Computed properties of Hf2VAu (P4/mmm)

Hf2VAu was derived from Ti2MoAu (P4/mmm) by replacing Ti by Hf, then replacing Mo by V.

r2SCAN: meta-GGA DFT (our DFT code), gave the structure
HSE06: hybrid DFT (our DFT code), relaxed for itself
PBEsol: plane-wave DFT (our DFT code), relaxed for itself
RPA@r2SCAN: random-phase approximation (VASP), at the r2SCAN geometry

Computing times, on virtual CPUs of a shared AMD EPYC server
Method | k-points | One run
r2SCAN (our DFT code) | 11×11×6 | 40 s on 1 CPU
r2SCAN (VASP) | 11×11×6 | not given
PBEsol (our DFT code) | 11×11×6 | 29 s on 1 CPU
TPSS (VASP) | 11×11×6 | not given
HSE12s (our DFT code) | 9×9×5 | 35 s on 4 CPUs
HSE06 (our DFT code) | 9×9×5 | 34 s on 4 CPUs
RPA@r2SCAN (VASP) | n/a | not given
One run is the wall time to compute the 4-atom cell from scratch, at fixed geometry with those k-points, plus any analysis of its bands, orbitals and charges, which differs between methods. The RPA's time for a cell covers about twenty starts of its program, on the primitive cell and several k-meshes, which count as one run.

The RPA's numerical error is about 5 meV per atom in a crystal with a clear gap and 15 in one without, or at times three times that, so it doesn't resolve smaller differences. HSE06 tends to make a metal's bands too wide and its moments too large, so a GGA is often nearer to measurement. The density of states is a broadened average over interpolated bands, and can be 20% or more from the value at the Fermi level itself.

Property | r2SCAN | HSE06 | PBEsol | RPA@r2SCAN
Formation energy (eV/atom) | −0.235 | −0.210 | −0.237 | −0.212
Volume per atom (Å³) | 18.41 | 18.57 | 17.95 | n/a
Bulk modulus (GPa) | n/a | 143 | 149 | n/a
Density of states at E_F (states/eV per atom) | 1.06 | 0.78 | 1.09 | n/a
Shear modulus (GPa) | n/a | n/a | 37 | n/a
Debye temperature from elasticity (K) | n/a | n/a | 210 | n/a

It has no band gap in r2SCAN, and the states at the Fermi level are mainly V d and Hf d. It has none in HSE12s or HSE06 either.

At 0 K, r2SCAN finds no imaginary vibration at the zone centre.

The crystal is tetragonal (P4/mmm). Its primitive cell in JSON:
{"lattice_angstrom": [[3.2915, 0.0, 0.0], [0.0, 3.2915, 0.0], [0.0, 0.0, 6.7961]], "species": ["Hf", "Hf", "V", "Au"], "fractional": [[0.0, 0.0, 0.2341], [0.0, 0.0, 0.7659], [0.5, 0.5, 0.0], [0.5, 0.5, 0.5]]}